Relaxed structures: W6Ni7

Biaxial strain was applied to W6Ni7 in the (0001) plane. Positive strain is tensile. The atoms and the rest of the lattice relaxed, so that the only stress is the imposed one.

W6Ni7 (R-3m), relaxed in PBEsol (VASP):
{"group": "R-3m", "cell": {"a": 4.706, "c": 25.569}, "sites": [["Ni", "3a", 0, 0, 0], ["Ni", "18h", 0.002, 0.501, 0.4098], ["W", "6c", 0, 0, 0.1686], ["W", "6c", 0, 0, 0.347], ["W", "6c", 0, 0, 0.4518]]}

W6Ni7 (R-3m), +0.5% biaxial strain in the (0001) plane, relaxed in r2SCAN (VASP):
{"group": "R-3m", "cell": {"a": 4.747, "c": 25.588}, "sites": [["Ni", "3a", 0, 0, 0], ["Ni", "18h", 0.002, 0.501, 0.4099], ["W", "6c", 0, 0, 0.1684], ["W", "6c", 0, 0, 0.3469], ["W", "6c", 0, 0, 0.4516]]}

W6Ni7 (R-3m), +0.5% biaxial strain in the (0001) plane, relaxed in PBEsol (VASP):
{"group": "R-3m", "cell": {"a": 4.73, "c": 25.481}, "sites": [["Ni", "3a", 0, 0, 0], ["Ni", "18h", 0.0022, 0.5011, 0.4099], ["W", "6c", 0, 0, 0.1684], ["W", "6c", 0, 0, 0.3468], ["W", "6c", 0, 0, 0.4517]]}

W6Ni7 (R-3m), +1% biaxial strain in the (0001) plane, relaxed in r2SCAN (VASP):
{"group": "R-3m", "cell": {"a": 4.771, "c": 25.505}, "sites": [["Ni", "3a", 0, 0, 0], ["Ni", "18h", 0.0022, 0.5011, 0.41], ["W", "6c", 0, 0, 0.1682], ["W", "6c", 0, 0, 0.3468], ["W", "6c", 0, 0, 0.4515]]}

W6Ni7 (R-3m), +1% biaxial strain in the (0001) plane, relaxed in PBEsol (VASP):
{"group": "R-3m", "cell": {"a": 4.753, "c": 25.396}, "sites": [["Ni", "3a", 0, 0, 0], ["Ni", "18h", 0.0024, 0.5012, 0.41], ["W", "6c", 0, 0, 0.1682], ["W", "6c", 0, 0, 0.3467], ["W", "6c", 0, 0, 0.4516]]}

W6Ni7 (R-3m), +1.5% biaxial strain in the (0001) plane, relaxed in r2SCAN (VASP):
{"group": "R-3m", "cell": {"a": 4.794, "c": 25.424}, "sites": [["Ni", "3a", 0, 0, 0], ["Ni", "18h", 0.0024, 0.5012, 0.4101], ["W", "6c", 0, 0, 0.1681], ["W", "6c", 0, 0, 0.3467], ["W", "6c", 0, 0, 0.4514]]}

W6Ni7 (R-3m), +1.5% biaxial strain in the (0001) plane, relaxed in PBEsol (VASP):
{"group": "R-3m", "cell": {"a": 4.777, "c": 25.316}, "sites": [["Ni", "3a", 0, 0, 0], ["Ni", "18h", 0.0026, 0.5013, 0.4101], ["W", "6c", 0, 0, 0.1679], ["W", "6c", 0, 0, 0.3466], ["W", "6c", 0, 0, 0.4514]]}

W6Ni7 (R-3m), +1.5% biaxial strain in the (0001) plane, other dimensions held, relaxed in r2SCAN (VASP):
{"group": "R-3m", "cell": {"a": 4.794, "c": 25.675}, "sites": [["Ni", "3a", 0, 0, 0], ["Ni", "18h", 0.0023, 0.5011, 0.41], ["W", "6c", 0, 0, 0.1684], ["W", "6c", 0, 0, 0.3468], ["W", "6c", 0, 0, 0.4515]]}

W6Ni7 (R-3m), +1.5% biaxial strain in the (0001) plane, other dimensions held, relaxed in PBEsol (VASP):
{"group": "R-3m", "cell": {"a": 4.777, "c": 25.569}, "sites": [["Ni", "3a", 0, 0, 0], ["Ni", "18h", 0.0024, 0.5012, 0.4101], ["W", "6c", 0, 0, 0.1683], ["W", "6c", 0, 0, 0.3467], ["W", "6c", 0, 0, 0.4516]]}
